Crystal record: CaB2MnO6 (R-3)

The starting structure is that of CaB2SnO6 (R-3), with Sn replaced by Mn.

VASP relaxed the atoms and the lattice in PBE+U, with PBE PAW potentials (B, O, Ca_pv, Mn_pv), a 520 eV cutoff, Gaussian smearing of 0.05 eV, U = 3.9 eV on Mn d and 6×6×6 k-points along the computed cell's own vectors. r2SCAN was run once at that geometry, with no U, from the same starting spins. The spins are collinear and spin–orbit coupling is left out, so no moment has an orbital part. An atom's moment is the part within a sphere round it, so the atoms' moments needn't add up to the cell's. In a test, such moments on V to Ni lay typically 0.2 to 0.4 μB from measured ordered moments. In a test, a search of spin orders like the one below ended with antiparallel spins for three in four known antiferromagnets, and with parallel ones for seven in eight ferromagnets.

Computing times, on virtual CPUs of a shared Intel Xeon server
Method | k-points | Work | Runs | Total CPU time
PBE+U (VASP) | 6×6×6 | 1 cell of 10 atoms, relaxed | 6 | 61 min
r2SCAN (VASP) | 6×6×6 | 1 cell of 10 atoms, fixed geometry | 1 | 9.4 min
A total includes any relaxation, mostly from another method's geometry, and further runs for band edges, spin states, other properties or references, whose cells and meshes can differ.

The PBE+U formation energy is against the pure elements, each relaxed by the same method but with no U on Mn. It includes the fitted corrections of Wang et al. (2021) that the Materials Project uses: −0.687 eV for each O and −1.668 eV for each Mn. In a test on known compounds, such values lay typically 0.05 eV per atom from measured enthalpies, and over 0.18 in one case of ten. It doesn't show whether the crystal is stable against other compounds.

The crystal is trigonal (R-3). Its 10-atom cell in JSON:
{"lattice_angstrom": [[2.3862, 4.1329, 0.0], [-2.3862, 4.1329, 0.0], [0.0, -2.7553, 5.2869]], "species": ["B", "B", "O", "O", "O", "O", "O", "O", "Ca", "Mn"], "fractional": [[0.7666, 0.7666, 0.2997], [0.2334, 0.2334, 0.7003], [0.4956, 0.7196, 0.2856], [0.7196, 0.0705, 0.2856], [0.9295, 0.5044, 0.7144], [0.5044, 0.2804, 0.7144], [0.2804, 0.9295, 0.7144], [0.0705, 0.4956, 0.2856], [0.0, 0.0, 0.0], [0.5, 0.5, 0.5]]}

Spin moments in μB, in the same order of atoms:
PBE+U: 0.01 0.01 −0.04 −0.04 −0.04 −0.04 −0.04 −0.04 0.00 3.18
r2SCAN: 0.01 0.01 −0.01 −0.01 −0.01 −0.01 −0.01 −0.01 0.01 2.94

Property | Method and value
Net spin moment of the 10-atom cell | PBE+U gives 3.00 μB, r2SCAN gives 3.00 μB
Formation energy | PBE+U gives −2.727 eV/atom
Volume | PBE+U gives 10.43 Å³ per atom

In PBE+U the state given has parallel spins, and a gap at the computed k-points. Its spins started with sizes of 5 μB on Mn. The crystal was first relaxed from a start with parallel spins, and two other patterns of signs were then tried at that geometry. The first state is the one given. The nearest other had antiparallel spins that cancel, and lay within 1 meV per atom of Mn of it, above or below. So small a difference leaves the true order open. The relaxation kept the symmetry of the atoms and their starting spins. Any distortions of under 0.02 Å were then averaged out.